Relaxed structures: MgCdZn2Se4

Biaxial strain was applied to MgCdZn2Se4 in the (001) plane. Positive strain is tensile. Indices refer to the conventional cell of the ordered crystal (Pm). On the hexagonal axes of the simpler crystal in which Mg and Cd aren't told apart, (001) is of the type {10-10}. The atoms and the rest of the lattice relaxed, so that the only stress is the imposed one.

MgCdZn2Se4 (Pm), -0.8% biaxial strain in the (001) plane, relaxed in PBE (VASP):
{"group": "Pm", "cell": {"a": 6.823, "b": 4.143, "c": 7.276, "beta": 90.0}, "sites": [["Cd", "1a", 0.0034, 0, 0.6684], ["Mg", "1b", 0.0009, 0.5, 0.1644], ["Se", "1a", 0.3939, 0, 0.6693], ["Se", "1a", 0.8632, 0, 0.0064], ["Se", "1b", 0.3817, 0.5, 0.1679], ["Se", "1b", 0.8611, 0.5, 0.4889], ["Zn", "1a", 0.4999, 0, 0.0027], ["Zn", "1b", 0.4994, 0.5, 0.4986]]}

MgCdZn2Se4 (Pm), +0.8% biaxial strain in the (001) plane, relaxed in PBE (VASP):
{"group": "Pm", "cell": {"a": 6.933, "b": 4.21, "c": 7.169, "beta": 90.05}, "sites": [["Cd", "1a", 0.0047, 0, 0.6687], ["Mg", "1b", 0.0017, 0.5, 0.1651], ["Se", "1a", 0.3924, 0, 0.6651], ["Se", "1a", 0.8619, 0, 0.0115], ["Se", "1b", 0.3806, 0.5, 0.1636], ["Se", "1b", 0.8596, 0.5, 0.4939], ["Zn", "1a", 0.5017, 0, 0.0016], ["Zn", "1b", 0.5007, 0.5, 0.4971]]}

MgCdZn2Se4 (Pm), +1.6% biaxial strain in the (001) plane, relaxed in PBE (VASP):
{"group": "Pm", "cell": {"a": 6.988, "b": 4.243, "c": 7.118, "beta": 90.07}, "sites": [["Cd", "1a", 0.0053, 0, 0.6688], ["Mg", "1b", 0.0019, 0.5, 0.1654], ["Se", "1a", 0.3918, 0, 0.6631], ["Se", "1a", 0.8613, 0, 0.014], ["Se", "1b", 0.3801, 0.5, 0.1616], ["Se", "1b", 0.8591, 0.5, 0.4964], ["Zn", "1a", 0.5025, 0, 0.001], ["Zn", "1b", 0.5014, 0.5, 0.4964]]}

MgCdZn2Se4 (Pm), +1.6% biaxial strain in the (001) plane, other dimensions held, relaxed in PBE (VASP):
{"group": "Pm", "cell": {"a": 6.988, "b": 4.243, "c": 7.222, "beta": 90.03}, "sites": [["Cd", "1a", 0.0042, 0, 0.6685], ["Mg", "1b", 0.0011, 0.5, 0.1653], ["Se", "1a", 0.3921, 0, 0.6651], ["Se", "1a", 0.8622, 0, 0.0112], ["Se", "1b", 0.3807, 0.5, 0.1638], ["Se", "1b", 0.8599, 0.5, 0.4942], ["Zn", "1a", 0.5021, 0, 0.0014], ["Zn", "1b", 0.5012, 0.5, 0.4972]]}
